Relaxed structures: CoNi3GeSi3

Biaxial strain was applied to CoNi3GeSi3 in the (001) plane. Positive strain is tensile. Indices refer to the conventional cell of the ordered crystal (Pm). The atoms and the rest of the lattice relaxed, so that the only stress is the imposed one.

CoNi3GeSi3 (Pm), -1% biaxial strain in the (001) plane, relaxed in PBEsol (VASP):
{"group": "Pm", "cell": {"a": 5.145, "b": 3.226, "c": 5.745, "beta": 90.17}, "sites": [["Co", "1b", 0.4949, 0.5, 0.6884], ["Ge", "1b", 0.3185, 0.5, 0.0759], ["Ni", "1a", 0.5129, 0, 0.3154], ["Ni", "1a", 0.9972, 0, 0.1946], ["Ni", "1b", 0.9884, 0.5, 0.8042], ["Si", "1a", 0.1918, 0, 0.5799], ["Si", "1a", 0.6813, 0, 0.9148], ["Si", "1b", 0.815, 0.5, 0.4268]]}

CoNi3GeSi3 (Pm), +1% biaxial strain in the (001) plane, relaxed in PBEsol (VASP):
{"group": "Pm", "cell": {"a": 5.249, "b": 3.291, "c": 5.632, "beta": 90.05}, "sites": [["Co", "1b", 0.4951, 0.5, 0.6873], ["Ge", "1b", 0.3186, 0.5, 0.0798], ["Ni", "1a", 0.5144, 0, 0.3165], ["Ni", "1a", 0.9969, 0, 0.1927], ["Ni", "1b", 0.9878, 0.5, 0.8059], ["Si", "1a", 0.1923, 0, 0.5833], ["Si", "1a", 0.6801, 0, 0.9114], ["Si", "1b", 0.8147, 0.5, 0.4232]]}

CoNi3GeSi3 (Pm), +2% biaxial strain in the (001) plane, relaxed in PBEsol (VASP):
{"group": "Pm", "cell": {"a": 5.301, "b": 3.324, "c": 5.577, "beta": 90.01}, "sites": [["Co", "1b", 0.4953, 0.5, 0.3131], ["Ge", "1b", 0.3185, 0.5, 0.9181], ["Ni", "1a", 0.515, 0, 0.6829], ["Ni", "1a", 0.9966, 0, 0.8082], ["Ni", "1b", 0.9877, 0.5, 0.1935], ["Si", "1a", 0.1927, 0, 0.415], ["Si", "1a", 0.6798, 0, 0.0905], ["Si", "1b", 0.8144, 0.5, 0.5787]]}

CoNi3GeSi3 (Pm), +2% biaxial strain in the (001) plane, other dimensions held, relaxed in PBEsol (VASP):
{"group": "Pm", "cell": {"a": 5.301, "b": 3.324, "c": 5.688, "beta": 90.11}, "sites": [["Co", "1b", 0.4963, 0.5, 0.6882], ["Ge", "1b", 0.3176, 0.5, 0.0793], ["Ni", "1a", 0.5134, 0, 0.3159], ["Ni", "1a", 0.9955, 0, 0.1941], ["Ni", "1b", 0.9887, 0.5, 0.8044], ["Si", "1a", 0.1941, 0, 0.5834], ["Si", "1a", 0.6812, 0, 0.9114], ["Si", "1b", 0.8132, 0.5, 0.4234]]}
